Relaxed structures: CaCdSSe

The amount of Ga in CaCdSSe was varied, by putting it in place of one Cd atom in cells of 32 and 16 atoms. In each cell the atoms and the lattice relaxed.

Ga substituting for Cd in CaCdSSe (Pmm2), 12.5% Ga, relaxed in PBE (GPAW):
{"group": "Fmm2", "cell": {"a": 17.597, "b": 17.872, "c": 12.369}, "sites": [["Ca", "16e", 0.1243, 0.125, 0.7426], ["Ca", "16e", 0.1251, 0.1245, 0.2406], ["Cd", "4a", 0, 0, 0.5048], ["Cd", "8b", 0.25, 0.25, 0.005], ["Cd", "8c", 0, 0.2498, 0.0052], ["Cd", "8d", 0.2496, 0, 0.506], ["Ga", "4a", 0, 0, 0.0064], ["S", "8d", 0.1197, 0, 0.1116], ["S", "8d", 0.1247, 0, 0.6185], ["S", "16e", 0.1248, 0.2499, 0.618], ["Se", "8c", 0, 0.1198, 0.8913], ["Se", "8c", 0, 0.1255, 0.3843], ["Se", "16e", 0.25, 0.1247, 0.3851]]}

Ga substituting for Cd in CaCdSSe (Pmm2), 25% Ga, spin-polarized, relaxed in PBE (GPAW):
16
Lattice="8.8301 0 0 4.4151 4.4634 -6.1389 -4.4151 4.4634 6.1389" pbc="T T T"
Ca 2.214 2.226 -2.966
Ca 6.616 2.226 -2.966
Ca 2.214 6.701 -2.966
Ca 6.616 6.701 -2.966
S 2.203 4.463 -1.436
S 6.628 4.463 -1.436
Cd 4.415 4.463 -0.052
Cd 8.83 4.463 -0.043
Se 0 2.141 1.357
Se 4.415 2.215 1.408
Se 4.415 6.712 1.408
Se 0 6.786 1.357
S -2.31 4.463 4.754
S 2.31 4.463 4.754
Cd 0 4.463 6.016
Ga 4.415 4.463 6.054
